Relaxed structures: SrC2

Biaxial strain was applied to SrC2 in the (100) plane. Positive strain is tensile. The atoms and the rest of the lattice relaxed, so that the only stress is the imposed one.

SrC2 (I4/mmm), relaxed in r2SCAN (VASP):
{"group": "I4/mmm", "cell": {"a": 4.105, "c": 6.812}, "sites": [["C", "4e", 0, 0, 0.4079], ["Sr", "2a", 0, 0, 0]]}

SrC2 (I4/mmm), relaxed in LDA (Quantum ESPRESSO):
{"group": "I4/mmm", "cell": {"a": 3.99, "c": 6.679}, "sites": [["C", "4e", 0, 0, 0.4062], ["Sr", "2a", 0, 0, 0]]}

SrC2 (I4/mmm), -0.5% biaxial strain in the (100) plane, relaxed in r2SCAN (VASP):
{"group": "Immm", "cell": {"a": 4.084, "b": 4.115, "c": 6.778}, "sites": [["C", "4i", 0, 0, 0.4075], ["Sr", "2a", 0, 0, 0]]}

SrC2 (I4/mmm), -0.5% biaxial strain in the (100) plane, relaxed in PBEsol (VASP):
{"group": "Immm", "cell": {"a": 4.036, "b": 4.067, "c": 6.719}, "sites": [["C", "4i", 0, 0, 0.4061], ["Sr", "2a", 0, 0, 0]]}

SrC2 (I4/mmm), -0.5% biaxial strain in the (100) plane, relaxed in LDA (Quantum ESPRESSO):
{"group": "Immm", "cell": {"a": 3.971, "b": 4.001, "c": 6.645}, "sites": [["C", "4i", 0, 0, 0.4057], ["Sr", "2a", 0, 0, 0]]}

SrC2 (I4/mmm), +0.5% biaxial strain in the (100) plane, relaxed in r2SCAN (VASP):
{"group": "Immm", "cell": {"a": 4.094, "b": 4.125, "c": 6.846}, "sites": [["C", "4i", 0, 0, 0.4083], ["Sr", "2a", 0, 0, 0]]}

SrC2 (I4/mmm), +0.5% biaxial strain in the (100) plane, relaxed in PBEsol (VASP):
{"group": "Immm", "cell": {"a": 4.045, "b": 4.076, "c": 6.787}, "sites": [["C", "4i", 0, 0, 0.407], ["Sr", "2a", 0, 0, 0]]}

SrC2 (I4/mmm), +0.5% biaxial strain in the (100) plane, relaxed in LDA (Quantum ESPRESSO):
{"group": "Immm", "cell": {"a": 3.979, "b": 4.01, "c": 6.712}, "sites": [["C", "4i", 0, 0, 0.4066], ["Sr", "2a", 0, 0, 0]]}

SrC2 (I4/mmm), +1% biaxial strain in the (100) plane, relaxed in r2SCAN (VASP):
{"group": "Immm", "cell": {"a": 4.084, "b": 4.146, "c": 6.88}, "sites": [["C", "4i", 0, 0, 0.4087], ["Sr", "2a", 0, 0, 0]]}

SrC2 (I4/mmm), +1% biaxial strain in the (100) plane, relaxed in PBEsol (VASP):
{"group": "Immm", "cell": {"a": 4.035, "b": 4.097, "c": 6.821}, "sites": [["C", "4i", 0, 0, 0.4074], ["Sr", "2a", 0, 0, 0]]}

SrC2 (I4/mmm), +1% biaxial strain in the (100) plane, relaxed in LDA (Quantum ESPRESSO):
{"group": "Immm", "cell": {"a": 3.968, "b": 4.03, "c": 6.745}, "sites": [["C", "4i", 0, 0, 0.407], ["Sr", "2a", 0, 0, 0]]}

SrC2 (I4/mmm), +1% biaxial strain in the (100) plane, other dimensions held, relaxed in r2SCAN (VASP):
{"group": "Immm", "cell": {"a": 4.104, "b": 4.146, "c": 6.88}, "sites": [["C", "4i", 0, 0, 0.4087], ["Sr", "2a", 0, 0, 0]]}

SrC2 (I4/mmm), +1% biaxial strain in the (100) plane, other dimensions held, relaxed in PBEsol (VASP):
{"group": "Immm", "cell": {"a": 4.056, "b": 4.097, "c": 6.821}, "sites": [["C", "4i", 0, 0, 0.4074], ["Sr", "2a", 0, 0, 0]]}

SrC2 (I4/mmm), +1% biaxial strain in the (100) plane, other dimensions held, relaxed in LDA (Quantum ESPRESSO):
{"group": "Immm", "cell": {"a": 3.991, "b": 4.03, "c": 6.745}, "sites": [["C", "4i", 0, 0, 0.407], ["Sr", "2a", 0, 0, 0]]}
